Relaxed structures: CaCuZn2Se4

A uniaxial stress strained CaCuZn2Se4 along [110]. Positive strain is tensile. Indices refer to the conventional cell of the ordered crystal (I-42m). The atoms and the rest of the lattice relaxed, so that the only stress is the imposed one.

CaCuZn2Se4 (I-42m), -1.2% uniaxial strain along [110], relaxed in r2SCAN (VASP):
{"group": "Fmm2", "cell": {"a": 8.057, "b": 8.185, "c": 12.072}, "sites": [["Ca", "4a", 0, 0, 0.5028], ["Cu", "4a", 0, 0, 0.9995], ["Se", "8c", 0, 0.2178, 0.1351], ["Se", "8d", 0.2196, 0, 0.8634], ["Zn", "8b", 0.25, 0.25, 0.2504]]}

CaCuZn2Se4 (I-42m), -1.2% uniaxial strain along [110], relaxed in PBEsol (GPAW):
{"group": "Fmm2", "cell": {"a": 7.956, "b": 8.093, "c": 12.086}, "sites": [["Ca", "4a", 0, 0, 0.5031], ["Cu", "4a", 0, 0, 0.9995], ["Se", "8c", 0, 0.2167, 0.1351], ["Se", "8d", 0.2189, 0, 0.8632], ["Zn", "8b", 0.25, 0.25, 0.2504]]}

CaCuZn2Se4 (I-42m), +1.2% uniaxial strain along [110], relaxed in r2SCAN (VASP):
{"group": "Fmm2", "cell": {"a": 8.119, "b": 8.253, "c": 11.93}, "sites": [["Ca", "4a", 0, 0, 0.5031], ["Cu", "4a", 0, 0, 0.9994], ["Se", "8c", 0, 0.2177, 0.1351], ["Se", "8d", 0.2196, 0, 0.8634], ["Zn", "8b", 0.25, 0.25, 0.2503]]}

CaCuZn2Se4 (I-42m), +1.2% uniaxial strain along [110], relaxed in PBEsol (GPAW):
{"group": "Fmm2", "cell": {"a": 8.014, "b": 8.149, "c": 11.958}, "sites": [["Ca", "4a", 0, 0, 0.5031], ["Cu", "4a", 0, 0, 0.9995], ["Se", "8c", 0, 0.2168, 0.1351], ["Se", "8d", 0.2189, 0, 0.8632], ["Zn", "8b", 0.25, 0.25, 0.2504]]}

CaCuZn2Se4 (I-42m), +2.4% uniaxial strain along [110], relaxed in r2SCAN (VASP):
{"group": "Fmm2", "cell": {"a": 8.086, "b": 8.35, "c": 11.856}, "sites": [["Ca", "4a", 0, 0, 0.5062], ["Cu", "4a", 0, 0, 0.9988], ["Se", "8c", 0, 0.2168, 0.1343], ["Se", "8d", 0.2207, 0, 0.8626], ["Zn", "8b", 0.25, 0.25, 0.2506]]}

CaCuZn2Se4 (I-42m), +2.4% uniaxial strain along [110], relaxed in PBEsol (GPAW):
{"group": "Fmm2", "cell": {"a": 7.977, "b": 8.246, "c": 11.887}, "sites": [["Ca", "4a", 0, 0, 0.5062], ["Cu", "4a", 0, 0, 0.9991], ["Se", "8c", 0, 0.2158, 0.1342], ["Se", "8d", 0.22, 0, 0.8624], ["Zn", "8b", 0.25, 0.25, 0.2508]]}

CaCuZn2Se4 (I-42m), +2.4% uniaxial strain along [110], other dimensions held, relaxed in r2SCAN (VASP):
{"group": "Fmm2", "cell": {"a": 8.155, "b": 8.35, "c": 11.999}, "sites": [["Ca", "4a", 0, 0, 0.5043], ["Cu", "4a", 0, 0, 0.9992], ["Se", "8c", 0, 0.2175, 0.1348], ["Se", "8d", 0.22, 0, 0.8631], ["Zn", "8b", 0.25, 0.25, 0.2504]]}

CaCuZn2Se4 (I-42m), +2.4% uniaxial strain along [110], other dimensions held, relaxed in PBEsol (GPAW):
{"group": "Fmm2", "cell": {"a": 8.053, "b": 8.246, "c": 12.024}, "sites": [["Ca", "4a", 0, 0, 0.5041], ["Cu", "4a", 0, 0, 0.9995], ["Se", "8c", 0, 0.2166, 0.1348], ["Se", "8d", 0.2191, 0, 0.8629], ["Zn", "8b", 0.25, 0.25, 0.2505]]}
